GaPSiTe (P3m1)

This crystal was derived from GaPSiS (P3m1) by replacing S by Te.

Method
VASP relaxed the cell in r2SCAN+D3(BJ), with PBE PAW potentials (Si, P, Ga_d, Te), a 450 eV cutoff, Gaussian smearing of 0.02 eV. That geometry also served for the hybrid HSE06+D3(BJ) (VASP).

Computing times, on virtual CPUs of a shared Intel Xeon server
Method | k-points | One run
r2SCAN+D3(BJ) (VASP) | 9×9×4 | 54 s on 1 CPU
MGGAC (VASP) | 9×9×4 | 60 s on 1 CPU
r2SCAN+rVV10 (VASP) | 9×9×4 | 2.2 min on 1 CPU
HSEsol (VASP) | 5×5×2 | 2.6 min on 1 CPU
HSE06+D3(BJ) (VASP) | 5×5×2 | 3.5 min on 1 CPU
One run is the wall time to compute the 4-atom cell from scratch, at fixed geometry with those k-points, plus any analysis of its bands, orbitals and charges, which differs between methods.

Spin-orbit coupling is left out of the gap, though the crystal holds Te. The formation energy's elemental references include orthorhombic P. A mobility here is the drift mobility that phonons alone allow, with no impurities, defects or alloy disorder; a Hall mobility can be 0.6 to 2 times that. It is from the Boltzmann equation at the r2SCAN+D3(BJ) geometry, with bands fitted to a separate HSE06 run and spin–orbit coupling added. The phonons and couplings are PBEsol's, as the program for them takes no meta-GGA. The phonons are adjusted to match the speeds of sound and zone-centre vibrations of r2SCAN+D3(BJ) (VASP), and PBEsol's permittivity is lowered by a rule tuned to measured ones. In tests with r2SCAN the mobility was 0.7 to 1.2 times the highest measured one for the purest crystals (Si, Ge, GaAs and InP). Across 33 crystals this ratio was typically 1.3, as it was with PBEsol, and between 0.8 and 5 in four cases out of five. A change of under about 10% can be numerical.

Structure
{"space_group": "P3m1 (No. 156)", "abc_angstrom": [3.767, 3.767, 8.062], "angles": [90, 90, 120], "sites": [["Si", "1a", 0, 0, 0.2969], ["P", "1b", 0.3333, 0.6667, 0.41], ["Te", "1c", 0.6667, 0.3333, 0.8314], ["Ga", "1a", 0, 0, 0.0029]]}

Properties
Property | Method and value
Band gap (eV) | r2SCAN+D3(BJ) gives 0.39, HSE06+D3(BJ) gives 0.78
Formation energy (eV/atom) | r2SCAN+D3(BJ) gives −0.145
Volume per atom (Å³) | r2SCAN+D3(BJ) gives 24.77
Hole mobility at 300 K (mean over directions), in cm²/(V s) | r2SCAN+D3(BJ) gives 297

In r2SCAN+D3(BJ) the gap is indirect; the valence edge is mainly P p and Te p. PBEsol+D3(BJ) in the program GPAW disagrees on the band gap, giving 0.00 eV. Rev-vdW-DF2 in the program Quantum ESPRESSO disagrees on the band gap, giving 0.00 eV.

Stability
At 0 K, r2SCAN+D3(BJ) finds no imaginary vibration at the zone centre.